Relaxed structures: ThMn12

In ThMn12, one Mn atom in 24 (14-fold site) was replaced by Fe or Mo. All runs used one cell of 26 atoms, in which the atoms and the lattice relaxed.

ThMn12 (I4/mmm), spin-polarized, relaxed in PBEsol:
{"group": "I4/mmm", "cell": {"a": 8.301, "c": 4.515}, "sites": [["Mn", "8f", 0.25, 0.25, 0.25], ["Mn", "8i", 0, 0.3675, 0], ["Mn", "8j", 0, 0.2311, 0.5], ["Th", "2a", 0, 0, 0]]}

Fe substituting for Mn (14-fold site) in ThMn12 (I4/mmm), 1 in 24, spin-polarized, relaxed in PBEsol (doubtful):
26
Lattice="-4.1575 -4.157 2.2565 -4.1575 4.157 -2.2565 -4.1575 -4.1564 -6.7685" pbc="T T T"
Mn -8.315 -1.931 -6.766
Mn -6.382 0.002 -6.746
Mn -10.389 -6.224 -5.641
Mn -6.231 -2.07 -5.641
Mn -8.313 -5.263 -4.54
Mn -6.085 -4.156 -4.512
Mn -8.319 -3.018 -4.522
Mn -4.161 -2.236 -4.514
Mn -5.265 0 -4.513
Mn -6.243 -6.229 -3.388
Mn -6.24 -2.082 -3.386
Mn -2.082 -2.075 -3.383
Mn -6.231 2.07 -3.384
Mn -7.215 -4.157 -2.256
Th -4.166 -4.157 -2.256
Mn -8.318 -1.92 -2.255
Mn -6.382 -0.002 -2.279
Mn -4.162 -1.138 -2.247
Mn -4.156 1.107 -2.228
Mn -6.243 -2.084 -1.124
Mn -6.232 2.067 -1.127
Mn -6.085 -4.157 0
Mn -4.157 -2.226 -0.002
Th -8.3 0 0
Fe -5.298 0 0
Mn -3.014 0 0

Fe substituting for Mn (14-fold site) in ThMn12 (I4/mmm), 1 in 24, spin-polarized, relaxed in r2SCAN (doubtful):
26
Lattice="-4.5233 -4.5639 2.5774 -4.5233 4.5639 -2.5774 -4.5233 -4.3551 -7.3474" pbc="T T T"
Mn -9.046 -1.845 -7.425
Mn -7.001 0.154 -7.423
Mn -11.308 -2.152 -6.164
Mn -6.815 -2.138 -6.121
Mn -11.274 -6.614 -6.037
Mn -9.071 -3.17 -5.012
Th -9.025 0.104 -4.962
Mn -5.784 0.104 -4.962
Mn -6.536 -4.452 -4.878
Mn -4.53 -2.359 -4.81
Mn -9.012 -5.698 -4.716
Mn -6.801 -2.218 -3.654
Mn -4.489 1.343 -2.632
Mn -9.053 -1.996 -2.537
Mn -7.001 0.055 -2.501
Mn -7.763 -4.459 -2.385
Mn -4.548 -1.185 -2.336
Mn -6.75 2.259 -1.31
Mn -6.784 -2.203 -1.183
Mn -2.292 -2.217 -1.226
Mn -6.801 -6.701 -1.116
Th -9.023 0 0
Fe -5.87 0 0
Mn -3.295 0 0
Mn -6.536 -4.467 0.108
Mn -4.523 -2.51 0.077

Mo substituting for Mn (14-fold site) in ThMn12 (I4/mmm), 1 in 24, spin-polarized, relaxed in PBEsol (doubtful):
26
Lattice="-4.181 -4.176 2.266 -4.181 4.176 -2.266 -4.181 -4.1788 -6.8033" pbc="T T T"
Mn -8.346 -1.885 -6.801
Mn -6.451 0.001 -6.748
Mn -6.283 -6.218 -5.685
Mn -6.261 -2.087 -5.666
Mn -8.369 -5.287 -4.507
Mn -6.122 -4.166 -4.52
Mn -8.361 -3.05 -4.508
Mn -4.186 -2.249 -4.53
Th -8.361 -0.001 -4.535
Mn -5.286 -0.001 -4.535
Mn -6.293 -6.209 -3.383
Mn -6.269 -2.094 -3.395
Mn -6.261 2.084 -3.403
Mn -7.251 -4.177 -2.269
Mn -8.367 -1.93 -2.274
Mn -4.18 -1.129 -2.295
Mn -6.451 -0.003 -2.321
Mn -4.188 1.108 -2.297
Mn -6.293 -2.145 -1.155
Mn -6.269 -6.261 -1.142
Mn -2.102 2.039 -1.119
Mn -6.122 -4.189 -0.018
Mn -4.165 -2.294 -0.003
Mo -5.299 0 0
Mn -2.971 0 0
Th -0.009 0 0

Mo substituting for Mn (14-fold site) in ThMn12 (I4/mmm), 1 in 24, spin-polarized, relaxed in r2SCAN (doubtful):
26
Lattice="-4.5068 -4.4584 2.4808 -4.5068 4.4584 -2.4808 -4.5068 -4.5616 -7.6326" pbc="T T T"
Mn -6.984 0.035 -7.696
Mn -8.998 -2.028 -7.582
Mn -11.24 -6.773 -6.398
Mn -6.735 -2.184 -6.419
Mn -6.748 2.148 -6.293
Mn -9.015 -5.793 -5.217
Mn -6.54 -4.42 -5.171
Mn -8.997 -3.255 -5.148
Mn -4.48 -2.473 -5.059
Mn -5.906 -0.052 -5.057
Mn -6.756 -6.647 -3.935
Mn -6.748 -2.251 -3.821
Mn -6.735 2.081 -3.694
Mn -7.852 -4.51 -2.576
Th -4.636 -4.51 -2.576
Mn -8.987 -2.088 -2.574
Mn -4.49 -1.306 -2.485
Mn -6.984 -0.138 -2.417
Mn -4.508 1.231 -2.416
Mn -6.756 -2.373 -1.217
Mn -6.733 2.211 -1.235
Mn -4.491 -2.534 -0.05
Mn -6.54 -4.6 0.019
Th -8.961 0 0
Mo -5.702 0 0
Mn -3.246 0 0
